Crystal record: CaMg4La (F-43m)

CaMg4La was derived from CaMg4Y (F-43m; itself made from CaMg2 by substitution) by replacing Y by La.

We optimised the atoms and lattice with plane-wave PBEsol in VASP, keeping the symmetry. For comparison we relaxed it with the machine-learned potential MACE-MPA-0 and r2SCAN (our DFT code).

Computing times, on virtual CPUs of a shared Intel Xeon (Granite Rapids) server
Method | k-points | One run
PBEsol (VASP) | 8×8×8 | not given
r2SCAN (our DFT code) | 8×8×8 | 25 s on 1 CPU
MACE-MPA-0 | n/a | under 1 s on 1 CPU
One run is the wall time to compute the 6-atom cell from scratch, at fixed geometry with those k-points, plus any analysis of its bands, orbitals and charges, which differs between methods.

The density of states is a broadened average over interpolated bands, and can be 20% or more from the value at the Fermi level itself.

The crystal is cubic (F-43m). Its primitive cell in extended XYZ format, in Å:
6
Lattice="0 4.35 4.35 4.35 0 4.35 4.35 4.35 0" pbc="T T T"
Mg 5.431 5.431 7.619
Mg 7.619 5.431 5.431
Mg 5.431 7.619 5.431
Mg 7.619 7.619 7.619
Ca 4.35 4.35 4.35
La 2.175 2.175 2.175

Formation energy (eV/atom): PBEsol gives −0.109, MACE-MPA-0 gives −0.110, r2SCAN gives −0.136
Volume per atom (Å³): PBEsol gives 27.44, MACE-MPA-0 gives 28.54, r2SCAN gives 28.29
Bulk modulus (GPa): MACE-MPA-0 gives 31
Density of states at E_F (states/eV per atom): PBEsol gives 0.65, r2SCAN gives 0.59

It has no band gap in PBEsol, and the states at the Fermi level are mainly La d and Mg p.

At 0 K, MACE-MPA-0 finds no imaginary vibration in a supercell of 48 atoms.